Relaxed structures: Ir2CoNi

In Ir2CoNi, every Co atom was replaced by Fe, Cu, Rh or Pt. Each began in the structure of Ir2CoNi, and the atoms and the lattice relaxed within its symmetry.

Ir2CoNi (I-4m2), relaxed in LDA (VASP):
{"group": "I-4m2", "cell": {"a": 3.589, "c": 7.44}, "sites": [["Co", "2a", 0, 0, 0], ["Ir", "2b", 0, 0, 0.5], ["Ir", "2c", 0, 0.5, 0.25], ["Ni", "2d", 0, 0.5, 0.75]]}

Ir2CoNi (I-4m2), relaxed in BEEF-vdW (VASP):
{"group": "I-4m2", "cell": {"a": 3.667, "c": 7.574}, "sites": [["Co", "2a", 0, 0, 0], ["Ir", "2b", 0, 0, 0.5], ["Ir", "2c", 0, 0.5, 0.25], ["Ni", "2d", 0, 0.5, 0.75]]}

Ir2FeNi (I-4m2), spin-polarized, relaxed in r2SCAN+rVV10 (our DFT code):
{"group": "I-4m2", "cell": {"a": 3.687, "c": 7.509}, "sites": [["Fe", "2a", 0, 0, 0], ["Ir", "2b", 0, 0, 0.5], ["Ir", "2c", 0, 0.5, 0.25], ["Ni", "2d", 0, 0.5, 0.75]]}

Ir2FeNi (I-4m2), spin-polarized, relaxed in HSE06 (our DFT code):
{"group": "I-4m2", "cell": {"a": 3.724, "c": 7.51}, "sites": [["Fe", "2a", 0, 0, 0], ["Ir", "2b", 0, 0, 0.5], ["Ir", "2c", 0, 0.5, 0.25], ["Ni", "2d", 0, 0.5, 0.75]]}

Ir2CuNi (I-4m2), relaxed in PBEsol (our DFT code):
{"group": "I-4m2", "cell": {"a": 3.67, "c": 7.434}, "sites": [["Cu", "2a", 0, 0, 0], ["Ir", "2b", 0, 0, 0.5], ["Ir", "2c", 0, 0.5, 0.25], ["Ni", "2d", 0, 0.5, 0.75]]}

Ir2CuNi (I-4m2), relaxed in r2SCAN+rVV10 (our DFT code):
{"group": "I-4m2", "cell": {"a": 3.67, "c": 7.447}, "sites": [["Cu", "2a", 0, 0, 0], ["Ir", "2b", 0, 0, 0.5], ["Ir", "2c", 0, 0.5, 0.25], ["Ni", "2d", 0, 0.5, 0.75]]}

Ir2CuNi (I-4m2), relaxed in HSE06 (our DFT code):
{"group": "I-4m2", "cell": {"a": 3.679, "c": 7.439}, "sites": [["Cu", "2a", 0, 0, 0], ["Ir", "2b", 0, 0, 0.5], ["Ir", "2c", 0, 0.5, 0.25], ["Ni", "2d", 0, 0.5, 0.75]]}

Ir2RhNi (I-4m2), relaxed in PBEsol (our DFT code):
{"group": "I-4m2", "cell": {"a": 3.724, "c": 7.531}, "sites": [["Ir", "2b", 0, 0, 0.5], ["Ir", "2c", 0, 0.5, 0.25], ["Ni", "2d", 0, 0.5, 0.75], ["Rh", "2a", 0, 0, 0]]}

Ir2RhNi (I-4m2), relaxed in r2SCAN+rVV10 (our DFT code):
{"group": "I-4m2", "cell": {"a": 3.727, "c": 7.539}, "sites": [["Ir", "2b", 0, 0, 0.5], ["Ir", "2c", 0, 0.5, 0.25], ["Ni", "2d", 0, 0.5, 0.75], ["Rh", "2a", 0, 0, 0]]}

Ir2RhNi (I-4m2), relaxed in HSE06 (our DFT code):
{"group": "I-4m2", "cell": {"a": 3.715, "c": 7.546}, "sites": [["Ir", "2b", 0, 0, 0.5], ["Ir", "2c", 0, 0.5, 0.25], ["Ni", "2d", 0, 0.5, 0.75], ["Rh", "2a", 0, 0, 0]]}

Ir2PtNi (I-4m2), relaxed in LDA (VASP):
{"group": "I-4m2", "cell": {"a": 3.757, "c": 7.526}, "sites": [["Ir", "2b", 0, 0, 0.5], ["Ir", "2c", 0, 0.5, 0.25], ["Ni", "2d", 0, 0.5, 0.75], ["Pt", "2a", 0, 0, 0]]}

Ir2PtNi (I-4m2), relaxed in BEEF-vdW (VASP):
{"group": "I-4m2", "cell": {"a": 3.833, "c": 7.668}, "sites": [["Ir", "2b", 0, 0, 0.5], ["Ir", "2c", 0, 0.5, 0.25], ["Ni", "2d", 0, 0.5, 0.75], ["Pt", "2a", 0, 0, 0]]}

Ir2PtNi (I-4m2), held on the lattice of Ir2CoNi, spin-polarized, relaxed in r2SCAN (our DFT code):
{"group": "I-4m2", "cell": {"a": 3.621, "c": 7.49}, "sites": [["Ir", "2b", 0, 0, 0.5], ["Ir", "2c", 0, 0.5, 0.25], ["Ni", "2d", 0, 0.5, 0.75], ["Pt", "2a", 0, 0, 0]]}

Ir2PtNi (I-4m2), held on the lattice of Ir2CoNi, spin-polarized, relaxed in PBEsol (our DFT code):
{"group": "I-4m2", "cell": {"a": 3.61, "c": 7.463}, "sites": [["Ir", "2b", 0, 0, 0.5], ["Ir", "2c", 0, 0.5, 0.25], ["Ni", "2d", 0, 0.5, 0.75], ["Pt", "2a", 0, 0, 0]]}

Ir2PtNi (I-4m2), held on the lattice of Ir2CoNi, spin-polarized, relaxed in r2SCAN+rVV10 (our DFT code):
{"group": "I-4m2", "cell": {"a": 3.61, "c": 7.47}, "sites": [["Ir", "2b", 0, 0, 0.5], ["Ir", "2c", 0, 0.5, 0.25], ["Ni", "2d", 0, 0.5, 0.75], ["Pt", "2a", 0, 0, 0]]}

Ir2PtNi (I-4m2), held on the lattice of Ir2CoNi, spin-polarized, relaxed in HSE06 (our DFT code) (doubtful):
{"group": "I-4m2", "cell": {"a": 3.607, "c": 7.46}, "sites": [["Ir", "2b", 0, 0, 0.5], ["Ir", "2c", 0, 0.5, 0.25], ["Ni", "2d", 0, 0.5, 0.75], ["Pt", "2a", 0, 0, 0]]}
